Relaxed structures: AlAs

A uniaxial stress strained AlAs along [0001]. Positive strain is tensile. The atoms and the rest of the lattice relaxed, so that the only stress is the imposed one.

AlAs (P63mc), relaxed in rVV10 (Quantum ESPRESSO):
{"group": "P6_3mc", "cell": {"a": 4.063, "c": 6.693}, "sites": [["Al", "2b", "1/3", "2/3", 0.001], ["As", "2b", "1/3", "2/3", 0.375]]}

AlAs (P63mc), relaxed in rSCAN (VASP):
{"group": "P6_3mc", "cell": {"a": 4.003, "c": 6.587}, "sites": [["Al", "2b", "1/3", "2/3", 0.0009], ["As", "2b", "1/3", "2/3", 0.3751]]}

AlAs (P63mc), relaxed in PBEsol+D3 (SIESTA):
{"group": "P6_3mc", "cell": {"a": 4.008, "c": 6.596}, "sites": [["Al", "2b", "1/3", "2/3", 0.001], ["As", "2b", "1/3", "2/3", 0.375]]}

AlAs (P63mc), -2% uniaxial strain along [0001], relaxed in PBEsol (VASP):
{"group": "P6_3mc", "cell": {"a": 4.025, "c": 6.456}, "sites": [["Al", "2b", "1/3", "2/3", 0.9988], ["As", "2b", "1/3", "2/3", 0.3772]]}

AlAs (P63mc), -2% uniaxial strain along [0001], relaxed in rVV10 (Quantum ESPRESSO):
{"group": "P6_3mc", "cell": {"a": 4.078, "c": 6.559}, "sites": [["Al", "2b", "1/3", "2/3", 0.9993], ["As", "2b", "1/3", "2/3", 0.3767]]}

AlAs (P63mc), -2% uniaxial strain along [0001], relaxed in rSCAN (VASP):
{"group": "P6_3mc", "cell": {"a": 4.018, "c": 6.455}, "sites": [["Al", "2b", "1/3", "2/3", 0.9991], ["As", "2b", "1/3", "2/3", 0.3769]]}

AlAs (P63mc), -2% uniaxial strain along [0001], relaxed in PBEsol+D3 (SIESTA):
{"group": "P6_3mc", "cell": {"a": 4.025, "c": 6.464}, "sites": [["Al", "2b", "1/3", "2/3", 0.999], ["As", "2b", "1/3", "2/3", 0.377]]}

AlAs (P63mc), -1% uniaxial strain along [0001], relaxed in PBEsol (VASP):
{"group": "P6_3mc", "cell": {"a": 4.016, "c": 6.522}, "sites": [["Al", "2b", "1/3", "2/3", 0.9998], ["As", "2b", "1/3", "2/3", 0.3762]]}

AlAs (P63mc), -1% uniaxial strain along [0001], relaxed in rVV10 (Quantum ESPRESSO):
{"group": "P6_3mc", "cell": {"a": 4.07, "c": 6.626}, "sites": [["Al", "2b", "1/3", "2/3", 0.0002], ["As", "2b", "1/3", "2/3", 0.3758]]}

AlAs (P63mc), -1% uniaxial strain along [0001], relaxed in rSCAN (VASP):
{"group": "P6_3mc", "cell": {"a": 4.011, "c": 6.521}, "sites": [["Al", "2b", "1/3", "2/3", 0], ["As", "2b", "1/3", "2/3", 0.376]]}

AlAs (P63mc), -1% uniaxial strain along [0001], relaxed in PBEsol+D3 (SIESTA):
{"group": "P6_3mc", "cell": {"a": 4.016, "c": 6.53}, "sites": [["Al", "2b", "1/3", "2/3", 0], ["As", "2b", "1/3", "2/3", 0.376]]}

AlAs (P63mc), +1% uniaxial strain along [0001], relaxed in PBEsol (VASP):
{"group": "P6_3mc", "cell": {"a": 4.0, "c": 6.654}, "sites": [["Al", "2b", "1/3", "2/3", 0.0016], ["As", "2b", "1/3", "2/3", 0.3744]]}

AlAs (P63mc), +1% uniaxial strain along [0001], relaxed in rVV10 (Quantum ESPRESSO):
{"group": "P6_3mc", "cell": {"a": 4.056, "c": 6.76}, "sites": [["Al", "2b", "1/3", "2/3", 0.0017], ["As", "2b", "1/3", "2/3", 0.3743]]}

AlAs (P63mc), +1% uniaxial strain along [0001], relaxed in rSCAN (VASP):
{"group": "P6_3mc", "cell": {"a": 3.996, "c": 6.653}, "sites": [["Al", "2b", "1/3", "2/3", 0.0016], ["As", "2b", "1/3", "2/3", 0.3744]]}

AlAs (P63mc), +1% uniaxial strain along [0001], relaxed in PBEsol+D3 (SIESTA):
{"group": "P6_3mc", "cell": {"a": 4.0, "c": 6.662}, "sites": [["Al", "2b", "1/3", "2/3", 0.0018], ["As", "2b", "1/3", "2/3", 0.3742]]}

AlAs (P63mc), +2% uniaxial strain along [0001], relaxed in PBEsol (VASP):
{"group": "P6_3mc", "cell": {"a": 3.993, "c": 6.72}, "sites": [["Al", "2b", "1/3", "2/3", 0.0024], ["As", "2b", "1/3", "2/3", 0.3736]]}

AlAs (P63mc), +2% uniaxial strain along [0001], relaxed in rVV10 (Quantum ESPRESSO):
{"group": "P6_3mc", "cell": {"a": 4.049, "c": 6.827}, "sites": [["Al", "2b", "1/3", "2/3", 0.0024], ["As", "2b", "1/3", "2/3", 0.3736]]}

AlAs (P63mc), +2% uniaxial strain along [0001], relaxed in rSCAN (VASP):
{"group": "P6_3mc", "cell": {"a": 3.99, "c": 6.719}, "sites": [["Al", "2b", "1/3", "2/3", 0.0023], ["As", "2b", "1/3", "2/3", 0.3737]]}

AlAs (P63mc), +2% uniaxial strain along [0001], relaxed in PBEsol+D3 (SIESTA):
{"group": "P6_3mc", "cell": {"a": 3.993, "c": 6.728}, "sites": [["Al", "2b", "1/3", "2/3", 0.0026], ["As", "2b", "1/3", "2/3", 0.3734]]}

AlAs (P63mc), +2% uniaxial strain along [0001], other dimensions held, relaxed in PBEsol (VASP):
{"group": "P6_3mc", "cell": {"a": 4.008, "c": 6.72}, "sites": [["Al", "2b", "1/3", "2/3", 0.0021], ["As", "2b", "1/3", "2/3", 0.3739]]}

AlAs (P63mc), +2% uniaxial strain along [0001], other dimensions held, relaxed in rVV10 (Quantum ESPRESSO):
{"group": "P6_3mc", "cell": {"a": 4.063, "c": 6.827}, "sites": [["Al", "2b", "1/3", "2/3", 0.0021], ["As", "2b", "1/3", "2/3", 0.3739]]}

AlAs (P63mc), +2% uniaxial strain along [0001], other dimensions held, relaxed in rSCAN (VASP):
{"group": "P6_3mc", "cell": {"a": 4.003, "c": 6.719}, "sites": [["Al", "2b", "1/3", "2/3", 0.0021], ["As", "2b", "1/3", "2/3", 0.3739]]}

AlAs (P63mc), +2% uniaxial strain along [0001], other dimensions held, relaxed in PBEsol+D3 (SIESTA):
{"group": "P6_3mc", "cell": {"a": 4.008, "c": 6.728}, "sites": [["Al", "2b", "1/3", "2/3", 0.0023], ["As", "2b", "1/3", "2/3", 0.3737]]}
